Trigonal Ca2RuGa3 from first principles

Ca2RuGa3 was modelled from Mg2RuGa3 (R-3m) by replacing Mg by Ca.

How was it computed?
Structure relaxed by PBEsol in our DFT code. Relaxed separately: the machine-learned potential PET-OMat-S.

Computing times, on virtual CPUs of a shared AMD EPYC server
Method | k-points | One run
PBEsol (our DFT code) | 9×9×9 | 36 s on 1 CPU
r2SCAN (our DFT code) | 9×9×9 | 58 s on 1 CPU
mBEEF (VASP) | 9×9×9 | not given
HSE06 (our DFT code) | 7×7×7 | 98 s on 4 CPUs
HSE12 (our DFT code) | 7×7×7 | 2.1 min on 4 CPUs
PET-OMat-S | n/a | under 1 s on 1 CPU
PBEsol+DMFT (w2dynamics) | 10×10×10 | not given
One run is the wall time to compute the 6-atom cell from scratch, at fixed geometry with those k-points, plus any analysis of its bands, orbitals and charges, which differs between methods. DMFT's k-points and times are for primitive cells, which can have fewer atoms, and one run covers its bands and all the iterations of its loop.

The plasma energy is the unscreened one, from the bands' slopes on the Fermi surface, which was sampled on a fine grid of its own, and not on the k-mesh. It is not the plasmon's energy, which is shifted by transitions between bands. Among metals that have been measured, Drude fits to optical data mostly come within 10% of such values for simple and noble metals. They are up to about 40% lower for transition metals and their compounds, and lower still for strongly correlated ones. The mean over directions is a root mean square. The resistivity is only the part that phonons cause in a perfect, ordered crystal, by the Boltzmann equation with harmonic phonons and no thermal expansion. In tests, half of 74 compounds measured 1.1 to 2 times r2SCAN's value, or 1.2 to 2.1 times PBEsol's, in part from their defects. A quarter measured more, carbides often several times as much, and a few about a third less than was computed. The mean over directions is the inverse of the mean conductivity, and is near a polycrystal's value.

Where are the atoms?
The crystal is trigonal (R-3m). Its primitive cell in POSCAR format:
Ca2RuGa3
1.0
2.7348 1.5789 4.2822
-2.7348 1.5789 4.2822
0 -3.1578 4.2822
Ca Ga Ru
2 3 1
Direct
0.372 0.372 0.372
0.628 0.628 0.628
0 0 0.5
0.5 0 0
0 0.5 0
0 0 0

What does the calculation predict?
Formation energy (eV/atom): PBEsol gives −0.444, PET-OMat-S gives −0.405
Volume per atom (Å³): PBEsol gives 18.49, PET-OMat-S gives 19.44
Resistivity from phonons at 300 K (mean over directions), in μΩ cm: PBEsol gives 47.9
Drude plasma energy (mean over directions), in eV: PBEsol gives 4.05

It has no band gap in PBEsol, and the states at the Fermi level are mainly Ga p and Ru d. It has none in HSE06 or HSE12 either. Dynamical mean-field theory (PBEsol+DMFT in w2dynamics; U = 4.7 eV and J = 0.62 eV on Ru d) describes the paramagnet at 600 K. Such results depend on U and J. The paramagnet is a Fermi liquid. It has a mass enhancement of 1.1 and no large unscreened d moment.

What is known of its stability?
At 0 K, PBEsol finds no imaginary vibration in a supercell of 48 atoms, though r2SCAN in our DFT code finds an imaginary vibration in a supercell of 48 atoms, which may only come from too few k-points.